Relaxed structures: Ti2AlC

One point defect at a time was put into Ti2AlC: Al vacancy; Al-on-Ti antisite (site 1 of 2). The perfect cell has 64 atoms. Its lattice was held, and the atoms relaxed.

A neutral Al vacancy in Ti2AlC (R3m), 64-atom cell, relaxed in r2SCAN:
{"group": "R3m", "cell": {"a": 12.195, "c": 20.667}, "sites": [["Al", "9b", 0.0015, 0.5008, 0.1946], ["Al", "9b", 0.0826, 0.1653, 0.862], ["Al", "9b", 0.1644, 0.0822, 0.5274], ["Al", "18c", 0, 0.2531, 0.1948], ["C", "3a", 0, 0, 0.356], ["C", "9b", 0, 0.5, 0.3627], ["C", "9b", 0.0831, 0.1663, 0.0312], ["C", "9b", 0.1667, 0.0834, 0.6952], ["C", "18c", 0.0834, 0.4166, 0.0282], ["Ti", "3a", 0, 0, 0.75], ["Ti", "3a", 0, 0, 0.9749], ["Ti", "9b", 0.0824, 0.1647, 0.4152], ["Ti", "9b", 0.0836, 0.1671, 0.6394], ["Ti", "9b", 0.1668, 0.3337, 0.3055], ["Ti", "9b", 0.1672, 0.3344, 0.0838], ["Ti", "9b", 0.1709, 0.0854, 0.0843], ["Ti", "9b", 0.1711, 0.0855, 0.3047], ["Ti", "18c", 0.0838, 0.4159, 0.4168], ["Ti", "18c", 0.0846, 0.4177, 0.6399]]}

A neutral Al vacancy in Ti2AlC (R3m), 64-atom cell, relaxed in PBEsol:
{"group": "R3m", "cell": {"a": 12.131, "c": 20.533}, "sites": [["Al", "9b", 0.0013, 0.5007, 0.1947], ["Al", "9b", 0.0828, 0.1656, 0.8619], ["Al", "9b", 0.1649, 0.0825, 0.5276], ["Al", "18c", 0.0008, 0.2523, 0.1948], ["C", "3a", 0, 0, 0.3569], ["C", "9b", 0.0832, 0.1664, 0.0306], ["C", "9b", 0.1667, 0.0833, 0.6953], ["C", "9b", 0.1668, 0.3335, 0.6959], ["C", "18c", 0.0835, 0.4167, 0.0282], ["Ti", "3a", 0, 0, 0.75], ["Ti", "3a", 0, 0, 0.9746], ["Ti", "9b", 0.0824, 0.1649, 0.4153], ["Ti", "9b", 0.0836, 0.1672, 0.6396], ["Ti", "9b", 0.1669, 0.3339, 0.3057], ["Ti", "9b", 0.1672, 0.3345, 0.0835], ["Ti", "9b", 0.1698, 0.0849, 0.0842], ["Ti", "9b", 0.1701, 0.085, 0.3048], ["Ti", "18c", 0.0836, 0.4159, 0.4168], ["Ti", "18c", 0.0844, 0.4175, 0.6399]]}

A neutral Al-on-Ti antisite (site 1 of 2) in Ti2AlC (R3m), 64-atom cell, relaxed in r2SCAN:
{"group": "R3m", "cell": {"a": 12.195, "c": 20.667}, "sites": [["Al", "3a", 0, 0, 0.4444], ["Al", "3a", 0, 0, 0.9988], ["Al", "9b", 0.0027, 0.5013, 0.4448], ["Al", "9b", 0.0846, 0.1692, 0.1121], ["Al", "9b", 0.1658, 0.0829, 0.7781], ["Al", "18c", 0.0004, 0.2497, 0.4447], ["C", "3a", 0, 0, 0.6116], ["C", "9b", 0.0013, 0.5006, 0.6122], ["C", "9b", 0.0835, 0.1671, 0.2787], ["C", "9b", 0.1681, 0.084, 0.9449], ["C", "18c", 0.0004, 0.2507, 0.6121], ["Ti", "3a", 0, 0, 0.2229], ["Ti", "9b", 0.0014, 0.5007, 0.2225], ["Ti", "9b", 0.0824, 0.1648, 0.8896], ["Ti", "9b", 0.0829, 0.1659, 0.6666], ["Ti", "9b", 0.1665, 0.0833, 0.3333], ["Ti", "9b", 0.1666, 0.0833, 0.5557], ["Ti", "9b", 0.1669, 0.3337, 0.3335], ["Ti", "18c", 0.0835, 0.4164, 0.8893], ["Ti", "18c", 0.0844, 0.4176, 0.6669]]}

A neutral Al-on-Ti antisite (site 1 of 2) in Ti2AlC (R3m), 64-atom cell, relaxed in PBEsol:
{"group": "R3m", "cell": {"a": 12.131, "c": 20.533}, "sites": [["Al", "3a", 0, 0, 0.4445], ["Al", "3a", 0, 0, 0.9992], ["Al", "9b", 0.0023, 0.5011, 0.4448], ["Al", "9b", 0.0847, 0.1695, 0.1123], ["Al", "9b", 0.166, 0.083, 0.7782], ["Al", "18c", 0.0004, 0.2498, 0.4447], ["C", "3a", 0, 0, 0.6116], ["C", "9b", 0.0012, 0.5006, 0.6121], ["C", "9b", 0.0835, 0.1671, 0.2786], ["C", "9b", 0.1682, 0.0841, 0.9447], ["C", "18c", 0.0003, 0.2506, 0.6121], ["Ti", "3a", 0, 0, 0.223], ["Ti", "9b", 0.0015, 0.5007, 0.2225], ["Ti", "9b", 0.0826, 0.1651, 0.8896], ["Ti", "9b", 0.083, 0.166, 0.6666], ["Ti", "9b", 0.1666, 0.0833, 0.3332], ["Ti", "9b", 0.1667, 0.0833, 0.5558], ["Ti", "9b", 0.1668, 0.3337, 0.3334], ["Ti", "18c", 0.0834, 0.4163, 0.8894], ["Ti", "18c", 0.0844, 0.4175, 0.6668]]}
